Relaxed structures: Se

In strained Se, one Se atom in 24 (site 2 of 2) was replaced by As or Sb. All runs used one cell of 24 atoms, in which the atoms and the lattice normal to the strained plane relaxed.

As substituting for Se (site 2 of 2) in Se (C2), under +2% of biaxial strain in the (11-20) plane, 1 in 24, relaxed in PBEsol (VASP):
24
Lattice="-5.2382 7.1718 0 -5.2382 -7.1718 0 5.2382 0 7.917" pbc="T T T"
Se -8.734 -0.878 0.447
Se -1.742 0.878 0.447
Se -3.477 -0.856 0.52
Se -7 0.856 0.52
Se -5.292 -3.723 1.044
Se -5.185 3.723 1.044
Se -3.82 -4.833 2.542
Se -1.418 -2.338 2.542
Se -3.478 2.737 2.493
Se -1.761 4.435 2.493
As 0 0 2.81
Se -5.238 0 2.937
Se -1.779 -6.338 4.403
Se 1.736 -0.876 4.426
Se -3.459 -0.834 4.403
Se -1.736 0.876 4.426
Se 0.026 -3.563 4.967
Se -0.026 3.563 4.967
Se -1.75 -2.725 6.424
Se 1.75 2.725 6.424
Se -3.487 2.73 6.484
Se -1.751 4.441 6.484
Se -5.238 0 6.88
Se 0 0 6.959

Sb substituting for Se (site 2 of 2) in Se (C2), under +2% of biaxial strain in the (11-20) plane, 1 in 24, relaxed in PBEsol (VASP):
24
Lattice="-5.2382 7.1718 0 -5.2382 -7.1718 0 5.2382 0 7.9899" pbc="T T T"
Se -8.725 -0.886 0.397
Se -1.752 0.886 0.397
Se -3.476 -0.857 0.511
Se -7 0.857 0.511
Se -5.293 -3.661 1.044
Se -5.183 3.661 1.044
Se -3.76 -4.727 2.535
Se -1.478 -2.445 2.535
Se -3.473 2.732 2.523
Se -1.765 4.44 2.523
Sb 0 0 2.803
Se -5.238 0 2.977
Se -1.752 -6.322 4.451
Se -3.486 -0.849 4.451
Se 1.824 -0.91 4.558
Se -1.824 0.91 4.558
Se 0.04 -3.543 5.024
Se -0.04 3.543 5.024
Se -1.755 -2.717 6.467
Se 1.755 2.717 6.467
Se -3.505 2.757 6.583
Se -1.733 4.415 6.583
Se -5.238 0 6.896
Se 0 0 7.025
